Relaxed structures: Sc2InSe

In Sc2InSe, one In atom in 7 was replaced by Ga, Ge or Sn. All runs used one cell of 28 atoms, in which the atoms and the lattice relaxed.

Sc2InSe (R-3m), relaxed in PBEsol:
{"group": "R-3m", "cell": {"a": 3.627, "c": 22.823}, "sites": [["In", "3a", 0, 0, 0], ["Sc", "6c", 0, 0, 0.2374], ["Se", "3b", 0, 0, 0.5]]}

Sc2InSe (R-3m), relaxed in HSE06:
{"group": "R-3m", "cell": {"a": 3.658, "c": 23.053}, "sites": [["In", "3a", 0, 0, 0], ["Sc", "6c", 0, 0, 0.238], ["Se", "3b", 0, 0, 0.5]]}

Ga substituting for In in Sc2InSe (R-3m), 1 in 7, relaxed in r2SCAN:
{"group": "R-3", "cell": {"a": 9.817, "c": 22.33}, "sites": [["Ga", "3a", 0, 0, 0], ["In", "18f", 0.0425, 0.2206, 0.6679], ["Sc", "6c", 0, 0, 0.2327], ["Sc", "18f", 0.0421, 0.2322, 0.9124], ["Sc", "18f", 0.0515, 0.2419, 0.4284], ["Se", "3b", 0, 0, 0.5], ["Se", "18f", 0.0424, 0.2377, 0.1644]]}

Ga substituting for In in Sc2InSe (R-3m), 1 in 7, relaxed in PBEsol:
{"group": "R-3", "cell": {"a": 9.601, "c": 22.546}, "sites": [["Ga", "3a", 0, 0, 0], ["In", "18f", 0.0464, 0.2323, 0.6672], ["Sc", "6c", 0, 0, 0.2355], ["Sc", "18f", 0.0435, 0.2315, 0.9077], ["Sc", "18f", 0.0498, 0.2396, 0.4292], ["Se", "3b", 0, 0, 0.5], ["Se", "18f", 0.0437, 0.2381, 0.1662]]}

Ga substituting for In in Sc2InSe (R-3m), 1 in 7, relaxed in HSE06:
{"group": "R-3", "cell": {"a": 9.695, "c": 22.738}, "sites": [["Ga", "3a", 0, 0, 0], ["In", "18f", 0.0448, 0.8151, 0.6673], ["Sc", "6c", 0, 0, 0.2355], ["Sc", "18f", 0.0437, 0.8116, 0.909], ["Sc", "18f", 0.0497, 0.8097, 0.4288], ["Se", "3b", 0, 0, 0.5], ["Se", "18f", 0.0438, 0.8059, 0.1658]]}

Ge substituting for In in Sc2InSe (R-3m), 1 in 7, relaxed in r2SCAN:
{"group": "R-3", "cell": {"a": 9.915, "c": 21.928}, "sites": [["Ge", "3a", 0, 0, 0], ["In", "18f", 0.0393, 0.2049, 0.6692], ["Sc", "6c", 0, 0, 0.2264], ["Sc", "18f", 0.0384, 0.2305, 0.9186], ["Sc", "18f", 0.0564, 0.2466, 0.4292], ["Se", "3b", 0, 0, 0.5], ["Se", "18f", 0.0396, 0.2369, 0.1613]]}

Ge substituting for In in Sc2InSe (R-3m), 1 in 7, relaxed in PBEsol:
{"group": "R-3", "cell": {"a": 9.715, "c": 22.006}, "sites": [["Ge", "3a", 0, 0, 0], ["In", "18f", 0.041, 0.2118, 0.6689], ["Sc", "6c", 0, 0, 0.2283], ["Sc", "18f", 0.0384, 0.2299, 0.9145], ["Sc", "18f", 0.056, 0.2444, 0.4299], ["Se", "3b", 0, 0, 0.5], ["Se", "18f", 0.0387, 0.2373, 0.1627]]}

Ge substituting for In in Sc2InSe (R-3m), 1 in 7, relaxed in HSE06:
{"group": "R-3", "cell": {"a": 9.861, "c": 22.025}, "sites": [["Ge", "3a", 0, 0, 0], ["In", "18f", 0.0387, 0.2057, 0.6691], ["Sc", "6c", 0, 0, 0.2269], ["Sc", "18f", 0.0384, 0.2302, 0.9179], ["Sc", "18f", 0.0558, 0.2461, 0.4296], ["Se", "3b", 0, 0, 0.5], ["Se", "18f", 0.0392, 0.2367, 0.1617]]}

Sn substituting for In in Sc2InSe (R-3m), 1 in 7, relaxed in r2SCAN:
{"group": "R-3", "cell": {"a": 9.816, "c": 22.566}, "sites": [["In", "18f", 0.04, 0.2177, 0.6679], ["Sc", "6c", 0, 0, 0.2322], ["Sc", "18f", 0.0451, 0.2411, 0.9099], ["Sc", "18f", 0.0512, 0.2414, 0.4291], ["Se", "3b", 0, 0, 0.5], ["Se", "18f", 0.0447, 0.2373, 0.1637], ["Sn", "3a", 0, 0, 0]]}

Sn substituting for In in Sc2InSe (R-3m), 1 in 7, relaxed in PBEsol:
{"group": "R-3", "cell": {"a": 9.622, "c": 22.676}, "sites": [["In", "18f", 0.0437, 0.8165, 0.6674], ["Sc", "6c", 0, 0, 0.2342], ["Sc", "18f", 0.046, 0.8065, 0.9064], ["Sc", "18f", 0.0505, 0.8106, 0.4297], ["Se", "3b", 0, 0, 0.5], ["Se", "18f", 0.0457, 0.8081, 0.165], ["Sn", "3a", 0, 0, 0]]}

Sn substituting for In in Sc2InSe (R-3m), 1 in 7, relaxed in HSE06:
{"group": "R-3", "cell": {"a": 9.725, "c": 22.806}, "sites": [["In", "18f", 0.0411, 0.2219, 0.6676], ["Sc", "6c", 0, 0, 0.2337], ["Sc", "18f", 0.0457, 0.2403, 0.9082], ["Sc", "18f", 0.0504, 0.2405, 0.4294], ["Se", "3b", 0, 0, 0.5], ["Se", "18f", 0.0452, 0.2373, 0.1645], ["Sn", "3a", 0, 0, 0]]}
